Relaxed structures: Al5PAs4

One point defect at a time was put into Al5PAs4: Al vacancy (site 3 of 5); Al vacancy (site 4 of 5); As vacancy (site 1 of 4). The perfect cell has 30 atoms. Its lattice was held, and the atoms relaxed.

A neutral Al vacancy (site 3 of 5) in Al5PAs4 (Cm), 30-atom cell, spin-polarized, relaxed in PBE (VASP):
29
Lattice="0 -6.9642 0 -6.0312 -3.4821 0 2.0104 -1.1607 -16.4139" pbc="T T T"
Al -2.011 -8.125 -16.313
Al -4.021 -4.642 -16.306
Al -0.001 -4.643 -16.306
P -4.02 -9.275 -15.575
P -2.019 -5.809 -15.575
P 0.006 -2.325 -15.576
Al -4.024 -9.241 -13.154
Al -2.051 -5.823 -13.154
Al 0.03 -2.339 -13.157
As -0.003 -6.962 -12.364
As -2.014 -3.48 -12.364
As -4.027 -6.961 -12.214
Al -0.002 -6.966 -9.879
Al -2.01 -3.479 -9.879
As -2.153 -8.043 -9.112
As -4.02 -4.807 -9.115
As 0.142 -4.562 -9.115
Al -2.018 -8.12 -6.63
Al -4.018 -4.661 -6.629
Al 0.017 -4.636 -6.629
As -4.017 -9.292 -5.751
As -2.003 -5.803 -5.751
As 0.001 -2.322 -5.743
Al -4.02 -9.293 -3.258
Al -2.004 -5.801 -3.258
Al -0.004 -2.319 -3.25
As -4.017 -6.967 -2.408
As 0.002 -6.961 -2.395
As -2.012 -3.485 -2.395

A neutral Al vacancy (site 4 of 5) in Al5PAs4 (Cm), 30-atom cell, spin-polarized, relaxed in PBE (VASP):
29
Lattice="0 -6.9642 0 -6.0312 -3.4821 0 2.0104 -1.1607 -16.4139" pbc="T T T"
Al -2.01 -8.131 -16.348
Al -4.024 -4.641 -16.341
Al 0.006 -4.64 -16.348
P -4.019 -9.283 -15.594
P -2.007 -5.806 -15.605
P -0.002 -2.324 -15.594
Al -4.021 -9.285 -13.188
Al -2.01 -5.804 -13.195
Al -0.001 -2.322 -13.188
As -4.019 -6.955 -12.341
As 0.006 -6.968 -12.342
As -2.018 -3.488 -12.341
Al 0.031 -6.982 -9.829
Al -4.023 -6.921 -9.826
Al -2.049 -3.502 -9.826
As -2.013 -8.124 -9.041
As -0.002 -4.641 -9.041
As -4.026 -4.64 -8.897
Al -2.012 -8.121 -6.554
Al -0.004 -4.643 -6.554
As -4.022 -9.448 -5.793
As -2.156 -5.72 -5.79
As 0.14 -2.239 -5.793
Al -4.017 -9.303 -3.307
Al -2.018 -5.799 -3.308
Al 0.017 -2.316 -3.307
As -4.017 -6.97 -2.429
As 0.001 -6.965 -2.423
As -2.003 -3.482 -2.429

A neutral As vacancy (site 1 of 4) in Al5PAs4 (Cm), 30-atom cell, spin-polarized, relaxed in PBE (VASP):
29
Lattice="0 -6.9642 0 -6.0312 -3.4821 0 2.0104 -1.1607 -16.4139" pbc="T T T"
Al -2.009 -8.125 -16.278
Al -4.028 -4.631 -16.257
Al -0.014 -4.642 -16.257
P -4.022 -9.239 -15.495
P -2.052 -5.825 -15.495
P 0.022 -2.334 -15.498
Al -3.999 -9.073 -13.068
Al -2.183 -5.929 -13.068
Al 0.168 -2.418 -13.07
As 0.012 -6.952 -12.376
As -2.015 -3.499 -12.376
Al -4.016 -6.967 -10.255
Al 0.002 -6.963 -9.916
Al -2.01 -3.484 -9.916
As -2.06 -8.096 -9.148
As -4.021 -4.706 -9.149
As 0.055 -4.611 -9.149
Al -2.035 -8.11 -6.631
Al -4.02 -4.684 -6.633
Al 0.036 -4.622 -6.633
As -4.018 -9.311 -5.765
As -1.987 -5.793 -5.765
As -0.016 -2.312 -5.745
Al -4.023 -9.292 -3.252
Al -2.006 -5.798 -3.252
Al -0.009 -2.316 -3.225
As -4.015 -6.967 -2.385
As -0.002 -6.95 -2.361
As -2.024 -3.487 -2.361
